Relaxed structures: Ge2HfN4

Biaxial strain was applied to Ge2HfN4 in the (100) plane. Positive strain is tensile. Indices refer to the conventional cell of the ordered crystal (Cc). The atoms and the rest of the lattice relaxed, so that the only stress is the imposed one.

Ge2HfN4 (Cc), +0.5% biaxial strain in the (100) plane, relaxed in PBEsol:
{"group": "Cc", "cell": {"a": 6.417, "b": 9.956, "c": 5.878, "beta": 118.63}, "sites": [["Ge", "4a", 0.2656, 0.1036, 0.2443], ["Ge", "4a", 0.4146, 0.1953, 0.8363], ["Hf", "4a", 0.2958, 0.4205, 0.2225], ["N", "4a", 0.0051, 0.0012, 0.09], ["N", "4a", 0.0227, 0.4842, 0.3713], ["N", "4a", 0.2385, 0.2339, 0.4701], ["N", "4a", 0.2577, 0.2342, 0.0156]]}

Ge2HfN4 (Cc), +1% biaxial strain in the (100) plane, relaxed in PBEsol:
{"group": "Cc", "cell": {"a": 6.406, "b": 10.006, "c": 5.907, "beta": 118.75}, "sites": [["Ge", "4a", 0.2656, 0.1042, 0.2445], ["Ge", "4a", 0.4138, 0.1946, 0.8359], ["Hf", "4a", 0.2963, 0.4206, 0.2217], ["N", "4a", 0.0047, 0.0019, 0.0893], ["N", "4a", 0.0225, 0.4843, 0.3716], ["N", "4a", 0.2383, 0.2337, 0.4701], ["N", "4a", 0.2588, 0.2342, 0.017]]}

Ge2HfN4 (Cc), +1.5% biaxial strain in the (100) plane, relaxed in PBEsol:
{"group": "Cc", "cell": {"a": 6.395, "b": 10.055, "c": 5.936, "beta": 118.88}, "sites": [["Ge", "4a", 0.2655, 0.1048, 0.2448], ["Ge", "4a", 0.4131, 0.1939, 0.8355], ["Hf", "4a", 0.2968, 0.4207, 0.2209], ["N", "4a", 0.0043, 0.0024, 0.0885], ["N", "4a", 0.0223, 0.4844, 0.372], ["N", "4a", 0.238, 0.2335, 0.4702], ["N", "4a", 0.26, 0.2342, 0.0182]]}

Ge2HfN4 (Cc), +1.5% biaxial strain in the (100) plane, other dimensions held, relaxed in PBEsol:
{"group": "Cc", "cell": {"a": 6.453, "b": 10.055, "c": 5.936, "beta": 118.88}, "sites": [["Ge", "4a", 0.2644, 0.1044, 0.2439], ["Ge", "4a", 0.4152, 0.1945, 0.8368], ["Hf", "4a", 0.2953, 0.4211, 0.2188], ["N", "4a", 0.0022, 0.0038, 0.0883], ["N", "4a", 0.0206, 0.4844, 0.3709], ["N", "4a", 0.2378, 0.2332, 0.4703], ["N", "4a", 0.2644, 0.2345, 0.0211]]}
